Relaxed structures: Pt4PdCu4

One point defect at a time was put into Pt4PdCu4: Cu vacancy; H interstitial. The perfect cell has 27 atoms. Its lattice was held, and the atoms relaxed.

Pt4PdCu4 (I4/mmm), relaxed in r2SCAN+D3(BJ)-ATM+SOC:
{"group": "I4/mmm", "cell": {"a": 7.974, "c": 3.859}, "sites": [["Cu", "8i", 0, 0.3404, 0], ["Pd", "2a", 0, 0, 0], ["Pt", "8h", 0.1701, 0.1701, 0.5]]}

A neutral Cu vacancy in Pt4PdCu4 (I4/mmm), 27-atom cell, relaxed in r2SCAN:
{"group": "Imm2", "cell": {"a": 8.003, "b": 11.586, "c": 8.003}, "sites": [["Cu", "2a", 0, 0, 0.3396], ["Cu", "4c", 0.1605, 0.5, 0.501], ["Cu", "4d", 0, 0.3329, 0.6606], ["Cu", "4d", 0, 0.3331, 0.3408], ["Cu", "8e", 0.16, 0.1665, 0.5002], ["Pd", "2a", 0, 0, 0.9937], ["Pd", "4d", 0, 0.3332, 0.0007], ["Pt", "4c", 0.1715, 0.5, 0.8331], ["Pt", "4c", 0.1722, 0.5, 0.1723], ["Pt", "8e", 0.1689, 0.1659, 0.8274], ["Pt", "8e", 0.1701, 0.1661, 0.1697]]}

A neutral Cu vacancy in Pt4PdCu4 (I4/mmm), 27-atom cell, relaxed in PBEsol:
{"group": "Imm2", "cell": {"a": 7.959, "b": 11.514, "c": 7.959}, "sites": [["Cu", "2a", 0, 0, 0.3402], ["Cu", "4c", 0.1608, 0.5, 0.5008], ["Cu", "4d", 0, 0.3329, 0.6608], ["Cu", "4d", 0, 0.3331, 0.3404], ["Cu", "8e", 0.1603, 0.1664, 0.5003], ["Pd", "2a", 0, 0, 0.9944], ["Pd", "4d", 0, 0.3332, 0.0006], ["Pt", "4c", 0.171, 0.5, 0.8329], ["Pt", "4c", 0.172, 0.5, 0.1718], ["Pt", "8e", 0.1685, 0.1658, 0.8278], ["Pt", "8e", 0.1698, 0.1662, 0.1695]]}

A neutral Cu vacancy in Pt4PdCu4 (I4/mmm), 27-atom cell, relaxed in r2SCAN+D3(BJ)-ATM+SOC:
{"group": "Imm2", "cell": {"a": 7.974, "b": 11.576, "c": 7.974}, "sites": [["Cu", "2a", 0, 0, 0.3408], ["Cu", "4c", 0.1603, 0.5, 0.5008], ["Cu", "4d", 0, 0.3328, 0.6603], ["Cu", "4d", 0, 0.333, 0.341], ["Cu", "8e", 0.1596, 0.1663, 0.5003], ["Pd", "2a", 0, 0, 0.9938], ["Pd", "4d", 0, 0.3333, 0.0007], ["Pt", "4c", 0.1713, 0.5, 0.8328], ["Pt", "4c", 0.1725, 0.5, 0.1719], ["Pt", "8e", 0.1688, 0.1659, 0.8275], ["Pt", "8e", 0.17, 0.1662, 0.1697]]}

A neutral H interstitial in Pt4PdCu4 (I4/mmm), 27-atom cell, relaxed in r2SCAN:
{"group": "I4/mmm", "cell": {"a": 8.003, "c": 11.586}, "sites": [["Cu", "8i", 0, 0.3404, 0], ["Cu", "16n", 0, 0.3411, 0.3327], ["H", "2b", 0, 0, 0.5], ["Pd", "2a", 0, 0, 0], ["Pd", "4e", 0, 0, 0.331], ["Pt", "8h", 0.1726, 0.1726, 0.5], ["Pt", "16m", 0.1698, 0.1698, 0.1669]]}

A neutral H interstitial in Pt4PdCu4 (I4/mmm), 27-atom cell, relaxed in PBEsol:
{"group": "I4/mmm", "cell": {"a": 7.959, "c": 11.514}, "sites": [["Cu", "8i", 0, 0.3401, 0], ["Cu", "16n", 0, 0.3408, 0.3328], ["H", "2b", 0, 0, 0.5], ["Pd", "2a", 0, 0, 0], ["Pd", "4e", 0, 0, 0.3313], ["Pt", "8h", 0.1728, 0.1728, 0.5], ["Pt", "16m", 0.1695, 0.1695, 0.1671]]}

A neutral H interstitial in Pt4PdCu4 (I4/mmm), 27-atom cell, relaxed in r2SCAN+D3(BJ)-ATM+SOC:
{"group": "I4/mmm", "cell": {"a": 7.974, "c": 11.576}, "sites": [["Cu", "8i", 0, 0.3405, 0], ["Cu", "16n", 0, 0.3413, 0.3328], ["H", "2b", 0, 0, 0.5], ["Pd", "2a", 0, 0, 0], ["Pd", "4e", 0, 0, 0.3311], ["Pt", "8h", 0.1728, 0.1728, 0.5], ["Pt", "16m", 0.1698, 0.1698, 0.167]]}
